Relaxed structures: In3GaTe2Se2

Sheets with different numbers of (100) layers were taken from layered In3GaTe2Se2, stacked as in the bulk. Indices refer to the conventional cell of the ordered crystal (Cm). Each sheet stands free in vacuum, and its atoms and in-plane lattice relaxed.

In3GaTe2Se2 (Cm), relaxed in PBE+D3(BJ) (VASP):
{"group": "Cm", "cell": {"a": 17.336, "b": 4.108, "c": 7.132, "beta": 99.45}, "sites": [["Ga", "2a", 0.1675, 0, 0.0549], ["In", "2a", 0.0013, 0.5, 0.5038], ["In", "2a", 0.0122, 0, 0.9925], ["In", "2a", 0.1626, 0.5, 0.566], ["Se", "2a", 0.231, 0.5, 0.9308], ["Se", "2a", 0.4332, 0, 0.81], ["Te", "2a", 0.2463, 0, 0.4134], ["Te", "2a", 0.419, 0.5, 0.2862]]}
